Computed properties of TiNbPt2Si2 (Pmc21)

This crystal was modelled from TiPtSi (Pnma) by making a 1 + 1 superlattice of Ti and Nb (010) planes.

The geometry is from r2SCAN (VASP, 450 eV cutoff) under symmetry constraints. Values from the machine-learned potential PET-OMat-S follow a separate relaxation.

Computing times, on virtual CPUs of a shared Intel Xeon server
Method | k-points | One run
r2SCAN (VASP) | 9×5×5 | not given
r2SCAN (GPAW) | 9×5×5 | 4.3 min on 8 CPUs
revTPSS (VASP) | 9×5×5 | not given
PET-OMat-S | n/a | under 1 s on 1 CPU
PBEsol+DMFT (w2dynamics) | 10×6×6 | not given
One run is the wall time to compute the 12-atom cell from scratch, at fixed geometry with those k-points, plus any analysis of its bands, orbitals and charges, which differs between methods. DMFT's k-points and times are for primitive cells, which can have fewer atoms, and one run covers its bands and all the iterations of its loop.

The density of states is a broadened average over interpolated bands, and can be 20% or more from the value at the Fermi level itself. A review of the runs doubts the density of states, as the average over energy may be far from the value at the Fermi level itself, and can even change the other way.

The crystal is orthorhombic (Pmc21). Its primitive cell in POSCAR format:
TiNbPt2Si2
1.0
0 0 -3.8028
0 -6.4061 0
-7.3741 0 0
Si Nb Ti Pt
4 2 2 4
Direct
0.75 0.2394 0.6242
0.25 0.7637 0.3723
0.25 0.2637 0.1277
0.75 0.7394 0.8758
0.75 0.4718 0.3292
0.75 0.9718 0.1708
0.25 0.5274 0.6679
0.25 0.0274 0.8321
0.75 0.3503 0.9301
0.25 0.6474 0.0582
0.25 0.1474 0.4418
0.75 0.8503 0.5699

At 0 K, PET-OMat-S finds no imaginary vibration in a supercell of 48 atoms.

Property | r2SCAN | PET-OMat-S
Formation energy (eV/atom) | −0.972 | −0.915
Volume per atom (Å³) | 14.97 | 15.17
Bulk modulus (GPa) | n/a | 202
Density of states within 0.4 eV of E_F (states/eV per atom) | 0.51 | n/a

It has no band gap in r2SCAN, and the states at the Fermi level are mainly Ti d, Nb d and Pt d. MN12-L in the program VASP has no result, as it failed a test of convergence. Dynamical mean-field theory (PBEsol+DMFT in w2dynamics; U = 3 eV and J = 0.48 eV on Nb d; U = 3.7 eV and J = 0.57 eV on Ti d) describes the paramagnet at 600 K. Such results depend on U and J. The paramagnet is a Fermi liquid. It has a mass enhancement of 1.1 and no large unscreened d moment.